Relaxed structures: NbIr4Al5

Films of NbIr4Al5 were cut with (110) or (101) faces. Each has the bulk's composition, and bare surfaces. Indices refer to the conventional cell of the ordered crystal (P4/mmm). The in-plane lattice was held at the bulk's, and all atoms relaxed.

The (101) surface of NbIr4Al5 (P4/mmm), 8.7 Å film, relaxed in r2SCAN:
30
Lattice="16.2346 0 0 0 2.967 0 0 0 21.1828" pbc="T T F"
Al 1.27 1.483 6.628
Ir 9.595 0 6.687
Ir 12.881 0 7.149
Al 4.705 1.483 7.109
Al 7.862 1.483 7.598
Nb 15.335 0 7.658
Ir 2.896 0 7.942
Al 10.812 1.483 8.2
Ir 5.999 0 8.663
Al 13.349 1.483 9.048
Al 1.085 1.483 9.307
Ir 8.845 0 9.546
Al 4.147 1.483 9.831
Ir 11.663 0 10.246
Nb 15.148 0 10.591
Al 7.03 1.483 10.591
Ir 2.397 0 10.937
Al 9.913 1.483 11.352
Ir 5.215 0 11.637
Al 12.975 1.483 11.876
Al 0.711 1.483 12.135
Ir 8.062 0 12.52
Al 3.249 1.483 12.982
Ir 11.164 0 13.241
Nb 14.96 0 13.525
Al 6.199 1.483 13.585
Ir 1.179 0 14.033
Al 9.356 1.483 14.074
Ir 4.466 0 14.496
Al 12.791 1.483 14.554

The (101) surface of NbIr4Al5 (P4/mmm), 8.7 Å film, relaxed in PBEsol:
30
Lattice="16.1844 0 0 0 2.9614 0 0 0 21.1828" pbc="T T F"
Al 1.251 1.481 6.627
Ir 9.6 0 6.693
Al 4.695 1.481 7.095
Ir 12.822 0 7.174
Al 7.85 1.481 7.583
Nb 15.276 0 7.664
Ir 2.885 0 7.948
Al 10.778 1.481 8.231
Ir 5.993 0 8.662
Al 13.321 1.481 9.066
Al 1.061 1.481 9.294
Ir 8.825 0 9.549
Al 4.138 1.481 9.82
Ir 11.636 0 10.263
Nb 15.101 0 10.591
Al 7.009 1.481 10.591
Ir 2.381 0 10.92
Al 9.879 1.481 11.363
Ir 5.192 0 11.634
Al 12.956 1.481 11.889
Al 0.696 1.481 12.117
Ir 8.024 0 12.521
Al 3.239 1.481 12.951
Ir 11.132 0 13.235
Nb 14.925 0 13.519
Al 6.167 1.481 13.6
Ir 1.195 0 14.009
Al 9.322 1.481 14.088
Ir 4.417 0 14.49
Al 12.766 1.481 14.555
